Relaxed structures: Cd8SSeTe6

One point defect at a time was put into Cd8SSeTe6: Cd vacancy (next to 1 Se and 3 Te); Te vacancy (site 3 of 3). The perfect cell has 32 atoms. Its lattice was held, and the atoms relaxed.

Cd8SSeTe6 (Pmm2), relaxed in PBE (GPAW):
{"group": "Pmm2", "cell": {"a": 9.143, "b": 9.153, "c": 6.433}, "sites": [["Cd", "2e", 0.2577, 0, 0.9693], ["Cd", "2f", 0.2512, 0.5, 0.0096], ["Cd", "2g", 0, 0.2372, 0.5065], ["Cd", "2h", 0.5, 0.2317, 0.5161], ["S", "1c", 0.5, 0, 0.7499], ["Se", "1a", 0, 0, 0.7527], ["Te", "1b", 0, 0.5, 0.7488], ["Te", "1d", 0.5, 0.5, 0.7472], ["Te", "4i", 0.2523, 0.2407, 0.2496]]}

Cd8SSeTe6 (Pmm2), relaxed in PBE+D4 (CP2K):
{"group": "Pmm2", "cell": {"a": 9.085, "b": 9.103, "c": 6.381}, "sites": [["Cd", "2e", 0.2579, 0, 0.9667], ["Cd", "2f", 0.2511, 0.5, 0.011], ["Cd", "2g", 0, 0.2363, 0.5073], ["Cd", "2h", 0.5, 0.2313, 0.5169], ["S", "1c", 0.5, 0, 0.7501], ["Se", "1a", 0, 0, 0.7543], ["Te", "1b", 0, 0.5, 0.748], ["Te", "1d", 0.5, 0.5, 0.7463], ["Te", "4i", 0.2523, 0.2398, 0.2494]]}

A neutral Cd vacancy (next to 1 Se and 3 Te) in Cd8SSeTe6 (Pmm2), 32-atom cell, relaxed in PBE (GPAW):
31
Lattice="-9.1426 0 -6.4333 9.1426 0 -6.4333 0 -9.1527 -6.4333" pbc="T T T"
Cd 0 -6.933 -15.958
Te 0 -4.431 -14.624
Cd -6.895 -9.137 -13.117
Cd 6.895 -9.137 -13.117
Cd -2.211 -4.581 -12.858
Cd 2.211 -4.581 -12.858
Te -2.293 -6.959 -11.284
Te 2.293 -6.959 -11.284
Te -6.849 -6.934 -11.257
Te 6.849 -6.934 -11.257
Te -2.341 -2.205 -11.275
Te 2.341 -2.205 -11.275
Cd 0 -7.053 -9.566
Cd 0 -2.172 -9.621
Cd -4.687 -2.115 -9.602
Cd 4.687 -2.115 -9.602
Cd -4.563 -7.037 -9.542
Cd 4.563 -7.037 -9.542
Te 0 -4.588 -8.052
Te -4.569 -4.561 -8.048
Te 4.569 -4.561 -8.048
S -4.597 -0.016 -8.037
Se 0 -0.012 -8.011
S 4.597 -0.016 -8.037
Cd -2.384 -0.105 -6.596
Cd 2.384 -0.105 -6.596
Cd -2.288 -4.485 -6.306
Cd 2.288 -4.485 -6.306
Te -2.056 -2.199 -4.694
Te 2.056 -2.199 -4.694
Se 0 -0.111 -1.692

A neutral Cd vacancy (next to 1 Se and 3 Te) in Cd8SSeTe6 (Pmm2), 32-atom cell, relaxed in PBE+D4 (CP2K):
31
Lattice="-9.0847 0 -6.3807 9.0847 0 -6.3807 0 -9.1027 -6.3807" pbc="T T T"
Cd 0 -6.87 -15.803
Te 0 -4.297 -14.592
Cd -6.881 -9.095 -13.045
Cd 6.881 -9.095 -13.045
Cd -2.169 -4.545 -12.773
Cd 2.169 -4.545 -12.773
Te -6.815 -6.906 -11.178
Te -2.274 -6.92 -11.205
Te 2.274 -6.92 -11.205
Te 6.815 -6.906 -11.178
Te -2.339 -2.184 -11.181
Te 2.339 -2.184 -11.181
Cd 0 -7.056 -9.472
Cd -4.537 -7.005 -9.459
Cd 4.537 -7.005 -9.459
Cd 0 -2.151 -9.535
Cd -4.689 -2.104 -9.534
Cd 4.689 -2.104 -9.534
Te 0 -4.579 -7.989
Te -4.529 -4.532 -7.977
Te 4.529 -4.532 -7.977
S -4.569 -0.026 -7.962
S 4.569 -0.026 -7.962
Se 0 -0.001 -7.926
Cd -2.373 -0.135 -6.536
Cd 2.373 -0.135 -6.536
Cd -2.266 -4.425 -6.217
Cd 2.266 -4.425 -6.217
Te -1.933 -2.169 -4.575
Te 1.933 -2.169 -4.575
Se 0 -0.234 -1.762

A neutral Te vacancy (site 3 of 3) in Cd8SSeTe6 (Pmm2), 32-atom cell, relaxed in PBE (GPAW):
{"group": "Fmm2", "cell": {"a": 18.285, "b": 18.305, "c": 12.867}, "sites": [["Cd", "8c", 0, 0.1335, 0.2584], ["Cd", "8c", 0, 0.161, 0.7369], ["Cd", "8d", 0.0777, 0, 0.9876], ["Cd", "8d", 0.1296, 0, 0.5], ["Cd", "16e", 0.1253, 0.2467, 0.9901], ["Cd", "16e", 0.2465, 0.1259, 0.2588], ["S", "8c", 0, 0.2474, 0.3823], ["Se", "8b", 0.25, 0.25, 0.3744], ["Te", "4a", 0, 0, 0.3769], ["Te", "8d", 0.2342, 0, 0.887], ["Te", "16e", 0.1228, 0.1239, 0.1241], ["Te", "16e", 0.127, 0.1288, 0.6261]]}

A neutral Te vacancy (site 3 of 3) in Cd8SSeTe6 (Pmm2), 32-atom cell, relaxed in PBE+D4 (CP2K):
{"group": "Fmm2", "cell": {"a": 18.169, "b": 18.205, "c": 12.761}, "sites": [["Cd", "8c", 0, 0.1358, 0.2574], ["Cd", "8c", 0, 0.1538, 0.7469], ["Cd", "8d", 0.0778, 0, 0.9734], ["Cd", "8d", 0.1278, 0, 0.5023], ["Cd", "16e", 0.1255, 0.2462, 0.9914], ["Cd", "16e", 0.2446, 0.1256, 0.2587], ["S", "8c", 0, 0.2475, 0.3849], ["Se", "8b", 0.25, 0.25, 0.3742], ["Te", "4a", 0, 0, 0.3744], ["Te", "8d", 0.235, 0, 0.8882], ["Te", "16e", 0.122, 0.1205, 0.1208], ["Te", "16e", 0.127, 0.129, 0.6285]]}
